Relaxed structures: CdZn5SSe5

In CdZn5SSe5, a fraction x of the Se atoms was replaced by Te. Every composition used one cell of 12 atoms with 5 of these sites, and the atoms and the lattice relaxed.

CdZn5SSe5 (Cm), relaxed in AM05 (VASP):
{"group": "Cm", "cell": {"a": 14.91, "b": 4.003, "c": 9.579, "beta": 105.62}, "sites": [["Cd", "2a", 0.3856, 0, 0.2776], ["S", "2a", 0.1507, 0.5, 0.6822], ["Se", "2a", 0.0986, 0.5, 0.0661], ["Se", "2a", 0.2573, 0, 0.4159], ["Se", "2a", 0.3148, 0, 0.9956], ["Se", "2a", 0.4321, 0.5, 0.733], ["Se", "2a", 0.4984, 0.5, 0.357], ["Zn", "2a", 0.0632, 0, 0.6189], ["Zn", "2a", 0.1134, 0, 0.2195], ["Zn", "2a", 0.2179, 0.5, 0.931], ["Zn", "2a", 0.2722, 0.5, 0.5678], ["Zn", "2a", 0.4458, 0, 0.8853]]}

CdZn5SSe5 (Cm), relaxed in rev-vdW-DF2 (CP2K):
{"group": "Cm", "cell": {"a": 15.146, "b": 4.053, "c": 9.691, "beta": 105.72}, "sites": [["Cd", "2a", 0.3862, 0, 0.2785], ["S", "2a", 0.152, 0.5, 0.683], ["Se", "2a", 0.0977, 0.5, 0.0647], ["Se", "2a", 0.2566, 0, 0.4137], ["Se", "2a", 0.315, 0, 0.996], ["Se", "2a", 0.4321, 0.5, 0.7317], ["Se", "2a", 0.4988, 0.5, 0.3584], ["Zn", "2a", 0.0645, 0, 0.6219], ["Zn", "2a", 0.1117, 0, 0.2182], ["Zn", "2a", 0.2183, 0.5, 0.9334], ["Zn", "2a", 0.2724, 0.5, 0.5662], ["Zn", "2a", 0.4446, 0, 0.8844]]}

CdZn5STe2Se3 (Cm), relaxed in HSE06 (our DFT code):
{"group": "Cm", "cell": {"a": 15.449, "b": 4.153, "c": 9.85, "beta": 105.59}, "sites": [["Cd", "2a", 0.3961, 0, 0.2851], ["S", "2a", 0.1468, 0.5, 0.6824], ["Se", "2a", 0.0014, 0, 0.3578], ["Se", "2a", 0.094, 0.5, 0.0643], ["Se", "2a", 0.4354, 0.5, 0.7319], ["Te", "2a", 0.2589, 0, 0.4173], ["Te", "2a", 0.3148, 0, 0.9948], ["Zn", "2a", 0.0632, 0, 0.6163], ["Zn", "2a", 0.1082, 0, 0.2115], ["Zn", "2a", 0.2082, 0.5, 0.9285], ["Zn", "2a", 0.2729, 0.5, 0.5841], ["Zn", "2a", 0.4501, 0, 0.8761]]}

CdZn5STe2Se3 (Cm), relaxed in PBEsol (our DFT code):
{"group": "Cm", "cell": {"a": 15.266, "b": 4.103, "c": 9.733, "beta": 105.7}, "sites": [["Cd", "2a", 0.3957, 0, 0.2851], ["S", "2a", 0.1464, 0.5, 0.6823], ["Se", "2a", 0.0021, 0, 0.3577], ["Se", "2a", 0.0941, 0.5, 0.0643], ["Se", "2a", 0.4355, 0.5, 0.7314], ["Te", "2a", 0.2588, 0, 0.4181], ["Te", "2a", 0.3147, 0, 0.9939], ["Zn", "2a", 0.0635, 0, 0.6166], ["Zn", "2a", 0.1086, 0, 0.211], ["Zn", "2a", 0.2079, 0.5, 0.9284], ["Zn", "2a", 0.2727, 0.5, 0.5854], ["Zn", "2a", 0.4501, 0, 0.8758]]}

CdZn5STe2Se3 (Cm), relaxed in r2SCAN (our DFT code):
{"group": "Cm", "cell": {"a": 15.387, "b": 4.133, "c": 9.796, "beta": 105.67}, "sites": [["Cd", "2a", 0.3959, 0, 0.2847], ["S", "2a", 0.1464, 0.5, 0.6823], ["Se", "2a", 0.0022, 0, 0.358], ["Se", "2a", 0.094, 0.5, 0.0644], ["Se", "2a", 0.4356, 0.5, 0.7318], ["Te", "2a", 0.259, 0, 0.4181], ["Te", "2a", 0.3144, 0, 0.9931], ["Zn", "2a", 0.0633, 0, 0.6166], ["Zn", "2a", 0.1086, 0, 0.2117], ["Zn", "2a", 0.2077, 0.5, 0.9283], ["Zn", "2a", 0.2728, 0.5, 0.585], ["Zn", "2a", 0.4502, 0, 0.8759]]}

CdZn5STe2Se3 (Cm), relaxed in rev-vdW-DF2 (CP2K):
{"group": "Cm", "cell": {"a": 15.549, "b": 4.18, "c": 9.884, "beta": 105.76}, "sites": [["Cd", "2a", 0.3949, 0, 0.2844], ["S", "2a", 0.1458, 0.5, 0.6819], ["Se", "2a", 0.0012, 0, 0.3567], ["Se", "2a", 0.0947, 0.5, 0.0653], ["Se", "2a", 0.436, 0.5, 0.7319], ["Te", "2a", 0.2587, 0, 0.4192], ["Te", "2a", 0.3144, 0, 0.992], ["Zn", "2a", 0.0634, 0, 0.616], ["Zn", "2a", 0.1087, 0, 0.2114], ["Zn", "2a", 0.2075, 0.5, 0.9282], ["Zn", "2a", 0.2728, 0.5, 0.5866], ["Zn", "2a", 0.4517, 0, 0.8763]]}

CdZn5STe3Se2 (Cm), relaxed in PBEsol (our DFT code):
{"group": "Cm", "cell": {"a": 15.489, "b": 4.139, "c": 9.865, "beta": 106.04}, "sites": [["Cd", "2a", 0.3775, 0, 0.2926], ["S", "2a", 0.1524, 0.5, 0.6797], ["Se", "2a", 0.1028, 0.5, 0.0654], ["Se", "2a", 0.2505, 0, 0.4173], ["Te", "2a", 0.3141, 0, 0.0006], ["Te", "2a", 0.4344, 0.5, 0.7309], ["Te", "2a", 0.4984, 0.5, 0.3516], ["Zn", "2a", 0.0721, 0, 0.6207], ["Zn", "2a", 0.1173, 0, 0.2089], ["Zn", "2a", 0.2118, 0.5, 0.9228], ["Zn", "2a", 0.2663, 0.5, 0.5628], ["Zn", "2a", 0.4526, 0, 0.8969]]}

CdZn5STe3Se2 (Cm), relaxed in r2SCAN (our DFT code):
{"group": "Cm", "cell": {"a": 15.619, "b": 4.17, "c": 9.938, "beta": 106.06}, "sites": [["Cd", "2a", 0.3774, 0, 0.2917], ["S", "2a", 0.1526, 0.5, 0.6798], ["Se", "2a", 0.1026, 0.5, 0.0659], ["Se", "2a", 0.2508, 0, 0.4172], ["Te", "2a", 0.3137, 0, 0.9994], ["Te", "2a", 0.4347, 0.5, 0.7313], ["Te", "2a", 0.4984, 0.5, 0.3518], ["Zn", "2a", 0.072, 0, 0.6206], ["Zn", "2a", 0.1172, 0, 0.2098], ["Zn", "2a", 0.2115, 0.5, 0.9231], ["Zn", "2a", 0.2663, 0.5, 0.5628], ["Zn", "2a", 0.4528, 0, 0.8968]]}

CdZn5STe3Se2 (Cm), relaxed in AM05 (VASP):
{"group": "Cm", "cell": {"a": 15.536, "b": 4.155, "c": 9.904, "beta": 105.94}, "sites": [["Cd", "2a", 0.3781, 0, 0.2918], ["S", "2a", 0.1526, 0.5, 0.6801], ["Se", "2a", 0.1023, 0.5, 0.0653], ["Se", "2a", 0.2508, 0, 0.4167], ["Te", "2a", 0.3139, 0, 0.0005], ["Te", "2a", 0.4342, 0.5, 0.7311], ["Te", "2a", 0.4986, 0.5, 0.3525], ["Zn", "2a", 0.072, 0, 0.6212], ["Zn", "2a", 0.1171, 0, 0.2092], ["Zn", "2a", 0.2118, 0.5, 0.9231], ["Zn", "2a", 0.2662, 0.5, 0.5621], ["Zn", "2a", 0.4524, 0, 0.8963]]}

CdZn5STe3Se2 (Cm), relaxed in rev-vdW-DF2 (CP2K):
{"group": "Cm", "cell": {"a": 15.787, "b": 4.215, "c": 10.03, "beta": 106.1}, "sites": [["Cd", "2a", 0.3779, 0, 0.2955], ["S", "2a", 0.1537, 0.5, 0.6826], ["Se", "2a", 0.1021, 0.5, 0.0638], ["Se", "2a", 0.2486, 0, 0.4149], ["Te", "2a", 0.3158, 0, 0.0024], ["Te", "2a", 0.4337, 0.5, 0.7282], ["Te", "2a", 0.4987, 0.5, 0.3537], ["Zn", "2a", 0.0738, 0, 0.6234], ["Zn", "2a", 0.1146, 0, 0.2055], ["Zn", "2a", 0.2141, 0.5, 0.9271], ["Zn", "2a", 0.2645, 0.5, 0.5598], ["Zn", "2a", 0.4526, 0, 0.893]]}

CdZn5STe4Se (Cm), relaxed in PBEsol (our DFT code):
{"group": "Cm", "cell": {"a": 15.679, "b": 4.194, "c": 9.974, "beta": 105.88}, "sites": [["Cd", "2a", 0.3847, 0, 0.2829], ["S", "2a", 0.1498, 0.5, 0.6845], ["Se", "2a", 0.0999, 0.5, 0.0623], ["Te", "2a", 0.001, 0, 0.3523], ["Te", "2a", 0.2538, 0, 0.4168], ["Te", "2a", 0.3126, 0, 0.9957], ["Te", "2a", 0.4351, 0.5, 0.7345], ["Zn", "2a", 0.0709, 0, 0.6218], ["Zn", "2a", 0.113, 0, 0.2011], ["Zn", "2a", 0.2106, 0.5, 0.9255], ["Zn", "2a", 0.2665, 0.5, 0.5777], ["Zn", "2a", 0.452, 0, 0.8949]]}

CdZn5STe4Se (Cm), relaxed in r2SCAN (our DFT code):
{"group": "Cm", "cell": {"a": 15.817, "b": 4.228, "c": 10.047, "beta": 105.87}, "sites": [["Cd", "2a", 0.3847, 0, 0.2818], ["S", "2a", 0.1501, 0.5, 0.6844], ["Se", "2a", 0.0998, 0.5, 0.0628], ["Te", "2a", 0.0008, 0, 0.3524], ["Te", "2a", 0.2543, 0, 0.4167], ["Te", "2a", 0.3121, 0, 0.9945], ["Te", "2a", 0.4355, 0.5, 0.7352], ["Zn", "2a", 0.0706, 0, 0.6218], ["Zn", "2a", 0.113, 0, 0.2022], ["Zn", "2a", 0.2102, 0.5, 0.9255], ["Zn", "2a", 0.2667, 0.5, 0.5775], ["Zn", "2a", 0.4522, 0, 0.8951]]}

CdZn5STe4Se (Cm), relaxed in rev-vdW-DF2 (CP2K):
{"group": "Cm", "cell": {"a": 16.005, "b": 4.273, "c": 10.129, "beta": 105.89}, "sites": [["Cd", "2a", 0.386, 0, 0.2844], ["S", "2a", 0.151, 0.5, 0.6862], ["Se", "2a", 0.0992, 0.5, 0.061], ["Te", "2a", 0.0017, 0, 0.3556], ["Te", "2a", 0.2528, 0, 0.4135], ["Te", "2a", 0.3133, 0, 0.9962], ["Te", "2a", 0.4343, 0.5, 0.7328], ["Zn", "2a", 0.0727, 0, 0.6281], ["Zn", "2a", 0.1105, 0, 0.1988], ["Zn", "2a", 0.2115, 0.5, 0.9275], ["Zn", "2a", 0.2648, 0.5, 0.5732], ["Zn", "2a", 0.4523, 0, 0.8927]]}

CdZn5STe5 (Cm), relaxed in PBEsol (our DFT code):
{"group": "Cm", "cell": {"a": 15.816, "b": 4.246, "c": 10.136, "beta": 105.93}, "sites": [["Cd", "2a", 0.3836, 0, 0.2804], ["S", "2a", 0.1506, 0.5, 0.6813], ["Te", "2a", 0.1009, 0.5, 0.0637], ["Te", "2a", 0.2561, 0, 0.4205], ["Te", "2a", 0.3141, 0, 0.9947], ["Te", "2a", 0.4338, 0.5, 0.7316], ["Te", "2a", 0.4981, 0.5, 0.3577], ["Zn", "2a", 0.0704, 0, 0.6233], ["Zn", "2a", 0.1133, 0, 0.2174], ["Zn", "2a", 0.2158, 0.5, 0.9174], ["Zn", "2a", 0.2669, 0.5, 0.5757], ["Zn", "2a", 0.4464, 0, 0.8862]]}

CdZn5STe5 (Cm), relaxed in r2SCAN (our DFT code):
{"group": "Cm", "cell": {"a": 15.956, "b": 4.281, "c": 10.218, "beta": 105.92}, "sites": [["Cd", "2a", 0.3836, 0, 0.2797], ["S", "2a", 0.1509, 0.5, 0.6816], ["Te", "2a", 0.1008, 0.5, 0.0642], ["Te", "2a", 0.2563, 0, 0.4205], ["Te", "2a", 0.3139, 0, 0.9936], ["Te", "2a", 0.4341, 0.5, 0.732], ["Te", "2a", 0.498, 0.5, 0.3579], ["Zn", "2a", 0.0702, 0, 0.6232], ["Zn", "2a", 0.1132, 0, 0.2182], ["Zn", "2a", 0.2155, 0.5, 0.9175], ["Zn", "2a", 0.2669, 0.5, 0.5755], ["Zn", "2a", 0.4466, 0, 0.8861]]}

CdZn5STe5 (Cm), relaxed in rev-vdW-DF2 (CP2K):
{"group": "Cm", "cell": {"a": 16.118, "b": 4.331, "c": 10.312, "beta": 106.03}, "sites": [["Cd", "2a", 0.384, 0, 0.2807], ["S", "2a", 0.1498, 0.5, 0.6823], ["Te", "2a", 0.1011, 0.5, 0.0642], ["Te", "2a", 0.2567, 0, 0.4218], ["Te", "2a", 0.3145, 0, 0.9937], ["Te", "2a", 0.4334, 0.5, 0.7309], ["Te", "2a", 0.4985, 0.5, 0.3573], ["Zn", "2a", 0.0698, 0, 0.6235], ["Zn", "2a", 0.1145, 0, 0.217], ["Zn", "2a", 0.2153, 0.5, 0.9185], ["Zn", "2a", 0.2649, 0.5, 0.5761], ["Zn", "2a", 0.4475, 0, 0.8839]]}
